Relaxed structures: ZrSnTe4

Biaxial strain was applied to ZrSnTe4 in the (0001) plane. Positive strain is tensile. The atoms and the rest of the lattice relaxed, so that the only stress is the imposed one.

ZrSnTe4 (P-3m1), -0.5% biaxial strain in the (0001) plane, relaxed in r2SCAN+D3(BJ):
{"group": "P-3m1", "cell": {"a": 4.031, "c": 13.513}, "sites": [["Sn", "1b", 0, 0, 0.5], ["Te", "2d", "1/3", "2/3", 0.1296], ["Te", "2d", "1/3", "2/3", 0.6312], ["Zr", "1a", 0, 0, 0]]}

ZrSnTe4 (P-3m1), -0.5% biaxial strain in the (0001) plane, relaxed in rVV10:
{"group": "P-3m1", "cell": {"a": 4.09, "c": 13.459}, "sites": [["Sn", "1b", 0, 0, 0.5], ["Te", "2d", "1/3", "2/3", 0.1316], ["Te", "2d", "1/3", "2/3", 0.6367], ["Zr", "1a", 0, 0, 0]]}

ZrSnTe4 (P-3m1), +0.5% biaxial strain in the (0001) plane, relaxed in r2SCAN+D3(BJ):
{"group": "P-3m1", "cell": {"a": 4.072, "c": 13.381}, "sites": [["Sn", "1b", 0, 0, 0.5], ["Te", "2d", "1/3", "2/3", 0.1294], ["Te", "2d", "1/3", "2/3", 0.6313], ["Zr", "1a", 0, 0, 0]]}

ZrSnTe4 (P-3m1), +0.5% biaxial strain in the (0001) plane, relaxed in rVV10:
{"group": "P-3m1", "cell": {"a": 4.131, "c": 13.328}, "sites": [["Sn", "1b", 0, 0, 0.5], ["Te", "2d", "1/3", "2/3", 0.1314], ["Te", "2d", "1/3", "2/3", 0.6367], ["Zr", "1a", 0, 0, 0]]}

ZrSnTe4 (P-3m1), +1% biaxial strain in the (0001) plane, relaxed in r2SCAN+D3(BJ):
{"group": "P-3m1", "cell": {"a": 4.092, "c": 13.319}, "sites": [["Sn", "1b", 0, 0, 0.5], ["Te", "2d", "1/3", "2/3", 0.1293], ["Te", "2d", "1/3", "2/3", 0.6314], ["Zr", "1a", 0, 0, 0]]}

ZrSnTe4 (P-3m1), +1% biaxial strain in the (0001) plane, relaxed in rVV10:
{"group": "P-3m1", "cell": {"a": 4.151, "c": 13.261}, "sites": [["Sn", "1b", 0, 0, 0.5], ["Te", "2d", "1/3", "2/3", 0.1313], ["Te", "2d", "1/3", "2/3", 0.6368], ["Zr", "1a", 0, 0, 0]]}

ZrSnTe4 (P-3m1), +1% biaxial strain in the (0001) plane, other dimensions held, relaxed in r2SCAN+D3(BJ):
{"group": "P-3m1", "cell": {"a": 4.092, "c": 13.453}, "sites": [["Sn", "1b", 0, 0, 0.5], ["Te", "2d", "1/3", "2/3", 0.1282], ["Te", "2d", "1/3", "2/3", 0.6303], ["Zr", "1a", 0, 0, 0]]}

ZrSnTe4 (P-3m1), +1% biaxial strain in the (0001) plane, other dimensions held, relaxed in rVV10:
{"group": "P-3m1", "cell": {"a": 4.151, "c": 13.37}, "sites": [["Sn", "1b", 0, 0, 0.5], ["Te", "2d", "1/3", "2/3", 0.1305], ["Te", "2d", "1/3", "2/3", 0.6359], ["Zr", "1a", 0, 0, 0]]}
